Relaxed structures: WMoS4

Biaxial strain was applied to a sheet of WMoS4 in its plane. Positive strain is tensile. Only the atoms relaxed in the strained cells.

A sheet of WMoS4, +4% biaxial strain in its plane, relaxed in PBE (VASP):
6
Lattice="5.7397 0 0 0 3.3131 0 0 0 16.1355" pbc="T T F"
S 3.833 0 6.54
S 0.951 1.657 6.542
W 5.731 0 8.067
Mo 2.878 1.657 8.067
S 3.833 0 9.594
S 0.951 1.657 9.592
